Relaxed structures: TiNi2Al3

In TiNi2Al3, every Ni atom was replaced by Co, Ir or Pt. Each began in the structure of TiNi2Al3, and the atoms and the lattice relaxed within its symmetry.

TiIr2Al3 (P-3m1), held on the lattice of TiNi2Al3, relaxed in PBE (VASP):
{"group": "P-3m1", "cell": {"a": 2.786, "c": 12.508}, "sites": [["Al", "1b", 0, 0, 0.5], ["Al", "2d", "1/3", "2/3", 0.8208], ["Ir", "2d", "1/3", "2/3", 0.3408], ["Ti", "1a", 0, 0, 0]]}
